Fe2AgIn3 (P4/mmm)

Fe2AgIn3 was built from Fe2AgAl3 (P4/mmm) by replacing Al by In.

PBEsol: plane-wave DFT (our DFT code), gave the structure
HSE06: hybrid DFT (our DFT code), relaxed for itself
r2SCAN: meta-GGA DFT (GPAW), at the PBEsol geometry

Computing times, on virtual CPUs of a shared AMD EPYC server
Method | k-points | One run
PBEsol (our DFT code) | 12×12×4 | 56 s on 1 CPU
r2SCAN (GPAW) | 12×12×4 | not given
HSE06 (our DFT code) | 10×10×3 | 66 s on 8 CPUs
PBEsol+DMFT (w2dynamics) | 16×16×4 | not given
One run is the wall time to compute the 6-atom cell from scratch, at fixed geometry with those k-points, plus any analysis of its bands, orbitals and charges, which differs between methods. DMFT's k-points and times are for primitive cells, which can have fewer atoms, and one run covers its bands and all the iterations of its loop.

A machine-learned potential finds that this structure, once disturbed, distorts and gains at least 27 meV per atom. PBEsol: This metal's shear constants change too much with the k-mesh or smearing to give. HSE06 tends to make a metal's bands too wide and its moments too large, so a GGA is often nearer to measurement. Bulk Fe2AgIn3 was computed with parallel spins. At its relaxed geometry under PBEsol, the lower of two antiparallel starts ends within 15 meV per magnetic atom, so the true order is left open.

The crystal is tetragonal (P4/mmm). Its primitive cell in POSCAR format:
Fe2AgIn3
1.0
3.0809 0 0
0 3.0809 0
0 0 10.5668
In Fe Ag
3 2 1
Direct
0.5 0.5 0.5
0.5 0.5 0.1925
0.5 0.5 0.8075
0 0 0.351
0 0 0.649
0 0 0

Property | Method and value
Formation energy (eV/atom) | PBEsol gives 0.216
Spin moment per atom (μB) | PBEsol gives 0.69, HSE06 gives 0.88, r2SCAN gives 0.80
Volume per atom (Å³) | PBEsol gives 16.72
Bulk modulus (GPa) | PBEsol gives 104

It has no band gap in PBEsol, and the states at the Fermi level are mainly Fe d. It has none in HSE06 either. OptPBE-vdW in the program VASP disagrees on the volume per atom, giving 18.07 Å³. The hybrid HSE03 in our DFT code has no result, as it relaxes the crystal to another structure. The machine-learned potential MACE-MPA-0 has no result, as it relaxes the crystal to another structure. Dynamical mean-field theory (PBEsol+DMFT in w2dynamics; U = 6.6 eV and J = 0.82 eV on Fe d) describes the paramagnet at 600 K. Such results depend on U and J. The paramagnet is a metal whose quasiparticles are damped, so its mass enhancement is rough. It has a mass enhancement of 3.3 and unscreened d moments of up to 1.6 μB.

At 0 K, PBEsol finds no imaginary vibration at the zone centre. In PBEsol it is unstable against its elements.